Relaxed structures: AgSbI4

In AgSbI4, one Sb atom in 4 was replaced by Zn, As or Bi. All runs used one cell of 24 atoms, in which the atoms and the lattice relaxed.

Zn substituting for Sb in AgSbI4 (P3m1), 1 in 4, relaxed in PBE+D3(BJ):
{"group": "P3m1", "cell": {"a": 8.494, "c": 12.647}, "sites": [["Ag", "1b", "1/3", "2/3", 0.1203], ["Ag", "3d", 0.3356, 0.1678, 0.1199], ["I", "1a", 0, 0, 0.2469], ["I", "1b", "1/3", "2/3", 0.7744], ["I", "1c", "2/3", "1/3", 0.4683], ["I", "1c", "2/3", "1/3", 0.9878], ["I", "3d", 0.0026, 0.5013, 0.2507], ["I", "3d", 0.1568, 0.3136, 0.4826], ["I", "3d", 0.1665, 0.3329, 0.9834], ["I", "3d", 0.3194, 0.1597, 0.7631], ["Sb", "3d", 0.5006, 0.0013, 0.6231], ["Zn", "1a", 0, 0, 0.6216]]}

As substituting for Sb in AgSbI4 (P3m1), 1 in 4, relaxed in PBE+D3(BJ):
{"group": "P3m1", "cell": {"a": 8.608, "c": 12.34}, "sites": [["Ag", "1b", "1/3", "2/3", 0.1231], ["Ag", "3d", 0.3359, 0.1679, 0.121], ["As", "1a", 0, 0, 0.6286], ["I", "1a", 0, 0, 0.2508], ["I", "1b", "1/3", "2/3", 0.7736], ["I", "1c", "2/3", "1/3", 0.471], ["I", "1c", "2/3", "1/3", 0.9712], ["I", "3d", 0.1594, 0.3188, 0.4772], ["I", "3d", 0.1667, 0.3335, 0.9843], ["I", "3d", 0.3205, 0.1603, 0.7679], ["I", "3d", 0.5005, 0.0011, 0.2504], ["Sb", "3d", 0.0014, 0.5007, 0.6224]]}

Bi substituting for Sb in AgSbI4 (P3m1), 1 in 4, relaxed in PBE+D3(BJ):
{"group": "P3m1", "cell": {"a": 8.687, "c": 12.376}, "sites": [["Ag", "1b", "1/3", "2/3", 0.1219], ["Ag", "3d", 0.3322, 0.1661, 0.1222], ["Bi", "1a", 0, 0, 0.622], ["I", "1a", 0, 0, 0.2494], ["I", "1b", "1/3", "2/3", 0.7724], ["I", "1c", "2/3", "1/3", 0.4721], ["I", "1c", "2/3", "1/3", 0.9859], ["I", "3d", 0.1666, 0.3332, 0.9824], ["I", "3d", 0.1697, 0.3393, 0.4702], ["I", "3d", 0.3372, 0.1686, 0.7741], ["I", "3d", 0.5, 0, 0.2488], ["Sb", "3d", 0.5002, 0.0004, 0.6238]]}
